Relaxed structures: RuO2

Hydrostatic pressure was applied to RuO2. The atoms and the lattice relaxed at each pressure.

RuO2 (P42/mnm), at 9 GPa, relaxed in PBEsol (VASP):
{"group": "P4_2/mnm", "cell": {"a": 4.41, "c": 3.079}, "sites": [["O", "4f", 0.1937, 0.8063, 0.5], ["Ru", "2a", 0, 0, 0]]}
